Crystal record: Hf2Te3Se (P3m1)

Hf2Te3Se was derived from HfSe2 (P-3m1) by replacing 75% of the Se by Te in an ordered pattern. Its cell repeats the parent's along one axis only, so it is a superlattice, whose gap and energy can be far from those of a well-mixed alloy.

PBE+D3(BJ): plane-wave DFT (VASP), gave the structure

Computing times, on virtual CPUs of a shared server
Method | k-points | One run
PBE+D3(BJ) (VASP) | 11×11×3 | 1.8 min on 1 CPU
One run is the wall time to compute the 6-atom cell from scratch, at fixed geometry with those k-points, plus any analysis of its bands, orbitals and charges, which differs between methods.

The density of states is a broadened average over interpolated bands, and can be 20% or more from the value at the Fermi level itself.

Property | PBE+D3(BJ)
Formation energy (eV/atom) | −0.940
Volume per atom (Å³) | 27.51
Density of states within 0.4 eV of E_F (states/eV per atom) | 0.26

It has no band gap in PBE+D3(BJ), and the states at the Fermi level are mainly Hf d and Te p.

data_Hf2Te3Se
_symmetry_space_group_name_H-M 'P3m1'
_symmetry_Int_Tables_number 156
_cell_length_a 3.832
_cell_length_b 3.832
_cell_length_c 12.981
_cell_angle_alpha 90
_cell_angle_beta 90
_cell_angle_gamma 120
loop_
_atom_site_label
_atom_site_fract_x
_atom_site_fract_y
_atom_site_fract_z
Te1 0.6667 0.3333 0.3565
Te2 0.6667 0.3333 0.87
Se1 0.3333 0.6667 0.1275
Te3 0.3333 0.6667 0.6367
Hf1 0 0 0.0125
Hf2 0 0 0.4967